Relaxed structures: Cu3Sn

The amount of Mn in Cu3Sn was varied, by putting it in place of one Cu atom in cells of 24, 16 and 8 atoms. In each cell the atoms and the lattice relaxed.

Mn substituting for Cu in Cu3Sn (P63/mmc), 5.56% Mn, spin-polarized, relaxed in r2SCAN:
24
Lattice="2.7708 -4.7966 -4.2784 -5.5413 0 -4.2782 2.7708 4.7966 -4.2784" pbc="T T T"
Cu 1.319 -0.758 -9.646
Cu -1.275 -0.719 -9.643
Cu 0.017 1.479 -9.622
Cu -1.436 -4.025 -7.482
Sn -2.805 -1.592 -7.497
Sn 2.805 -1.592 -7.477
Mn 0 -1.545 -7.487
Cu -1.294 0.744 -7.488
Cu 1.295 0.744 -7.486
Cu 4.284 0.742 -7.482
Sn 0 3.194 -7.487
Cu -2.752 3.335 -7.498
Cu -0.016 1.479 -5.352
Sn -2.791 1.575 -5.411
Cu 2.771 -3.32 -5.348
Sn 0.02 -3.221 -5.285
Cu -1.318 -0.758 -5.328
Cu -4.256 -0.748 -5.346
Cu 1.276 -0.719 -5.331
Sn 2.771 1.605 -5.348
Cu 1.486 4.048 -5.35
Cu -0.018 -1.462 -3.198
Cu 1.258 0.742 -3.214
Cu -1.334 0.772 -3.214

Mn substituting for Cu in Cu3Sn (P63/mmc), 5.56% Mn, spin-polarized, relaxed in PBEsol:
24
Lattice="2.7456 -4.7599 -4.2596 -5.4894 0 -4.2584 2.7456 4.7599 -4.2596" pbc="T T T"
Cu -1.253 -0.706 -9.596
Cu 1.303 -0.75 -9.596
Cu 0.012 1.489 -9.58
Sn -2.744 -1.582 -7.475
Mn 0.001 -1.576 -7.454
Cu 1.275 0.729 -7.464
Cu 4.214 0.748 -7.454
Sn 0.001 3.175 -7.454
Cu -2.739 3.303 -7.464
Cu -1.441 -4.003 -7.446
Sn 2.746 -1.582 -7.433
Cu -1.273 0.729 -7.443
Sn -2.761 1.578 -5.36
Cu 2.746 -3.306 -5.324
Sn 0.017 -3.182 -5.288
Cu -4.203 -0.75 -5.328
Cu -1.301 -0.75 -5.311
Cu 1.255 -0.706 -5.311
Cu -0.01 1.489 -5.327
Sn 2.746 1.594 -5.324
Cu 1.46 4.01 -5.32
Cu -0.004 -1.457 -3.184
Cu 1.278 0.748 -3.195
Cu -1.303 0.757 -3.202

Mn substituting for Cu in Cu3Sn (P63/mmc), 5.56% Mn, spin-polarized, relaxed in HSE06:
24
Lattice="2.8014 -4.8309 -4.3344 -5.6001 0 -4.3326 2.8014 4.8309 -4.3344" pbc="T T T"
Cu 1.351 -0.778 -9.777
Cu -1.319 -0.741 -9.768
Cu 0.019 1.495 -9.741
Cu -1.441 -4.047 -7.579
Sn -2.854 -1.604 -7.58
Sn 2.857 -1.604 -7.588
Mn 0.002 -1.522 -7.584
Cu -1.339 0.775 -7.588
Cu 1.342 0.775 -7.58
Cu 4.322 0.75 -7.579
Sn 0.002 3.218 -7.584
Cu -2.779 3.33 -7.59
Sn -2.824 1.577 -5.48
Sn 0.026 -3.254 -5.354
Cu 2.802 -3.308 -5.418
Cu -4.297 -0.759 -5.408
Cu -1.348 -0.778 -5.391
Cu 1.322 -0.741 -5.4
Cu -0.016 1.495 -5.427
Sn 2.802 1.616 -5.418
Cu 1.499 4.072 -5.426
Cu -1.357 0.784 -3.255
Cu 1.282 0.75 -3.257
Cu -0.019 -1.501 -3.244

Mn substituting for Cu in Cu3Sn (P63/mmc), 8.33% Mn, spin-polarized, relaxed in r2SCAN:
16
Lattice="5.5263 0 0 -2.7631 4.7773 0 0 0 8.6424" pbc="T T T"
Cu 1.313 0.781 1.08
Cu 4.214 0.781 1.08
Sn 0 3.222 1.08
Mn 2.763 3.277 1.08
Cu 0 1.469 3.218
Sn 2.763 1.575 3.272
Cu -1.472 4.035 3.272
Cu 1.472 4.035 3.272
Cu 1.289 0.738 5.401
Cu 4.237 0.738 5.401
Sn 0 3.156 5.401
Cu 2.763 3.296 5.401
Sn 2.763 1.575 7.531
Cu -1.472 4.035 7.531
Cu 1.472 4.035 7.531
Cu 0 1.469 7.585

Mn substituting for Cu in Cu3Sn (P63/mmc), 8.33% Mn, spin-polarized, relaxed in PBEsol:
16
Lattice="5.4647 0 0 -2.7324 4.7492 0 0 0 8.5773" pbc="T T T"
Cu 1.278 0.749 1.072
Cu 4.187 0.749 1.072
Sn 0 3.192 1.072
Mn 2.732 3.203 1.072
Cu 0 1.475 3.205
Sn 2.732 1.581 3.22
Cu -1.456 4.017 3.233
Cu 1.456 4.017 3.233
Cu 1.292 0.747 5.361
Cu 4.173 0.747 5.361
Sn 0 3.148 5.361
Cu 2.732 3.28 5.361
Cu 0 1.475 7.517
Sn 2.732 1.581 7.502
Cu -1.456 4.017 7.489
Cu 1.456 4.017 7.489

Mn substituting for Cu in Cu3Sn (P63/mmc), 8.33% Mn, spin-polarized, relaxed in HSE06:
16
Lattice="5.5947 0 0 -2.7973 4.8056 0 0 0 8.7828" pbc="T T T"
Cu 1.359 0.814 1.098
Cu 4.236 0.814 1.098
Sn 0 3.25 1.098
Mn 2.797 3.328 1.098
Cu 0 1.487 3.263
Sn 2.797 1.576 3.335
Cu -1.472 4.043 3.333
Cu 1.472 4.043 3.333
Cu 1.318 0.743 5.489
Cu 4.277 0.743 5.489
Sn 0 3.166 5.489
Cu 2.797 3.291 5.489
Sn 2.797 1.576 7.644
Cu -1.472 4.043 7.646
Cu 1.472 4.043 7.646
Cu 0 1.487 7.715

Mn substituting for Cu in Cu3Sn (P63/mmc), 16.7% Mn, spin-polarized, relaxed in r2SCAN:
8
Lattice="0 0 4.304 5.613 0 0 -2.8065 4.8198 0" pbc="T T T"
Cu 1.327 0.787 1.076
Cu 4.286 0.787 1.076
Sn 0 3.228 1.076
Mn 2.806 3.324 1.076
Cu 0 1.459 3.228
Sn 2.806 1.556 3.228
Cu -1.496 4.069 3.228
Cu 1.496 4.069 3.228

Mn substituting for Cu in Cu3Sn (P63/mmc), 16.7% Mn, spin-polarized, relaxed in PBEsol:
8
Lattice="0 0 4.2689 5.539 0 0 -2.7695 4.7658 0" pbc="T T T"
Cu 1.303 0.767 1.067
Cu 4.236 0.767 1.067
Sn 0 3.192 1.067
Mn 2.77 3.253 1.067
Cu 0 1.464 3.202
Sn 2.77 1.565 3.202
Cu -1.484 4.028 3.202
Cu 1.484 4.028 3.202

Mn substituting for Cu in Cu3Sn (P63/mmc), 16.7% Mn, spin-polarized, relaxed in HSE06:
8
Lattice="0 0 4.3698 5.6898 0 0 -2.8449 4.8614 0" pbc="T T T"
Cu 1.375 0.809 1.092
Cu 4.315 0.809 1.092
Sn 0 3.249 1.092
Mn 2.845 3.368 1.092
Cu 0 1.475 3.277
Sn 2.845 1.56 3.277
Cu -1.491 4.088 3.277
Cu 1.491 4.088 3.277
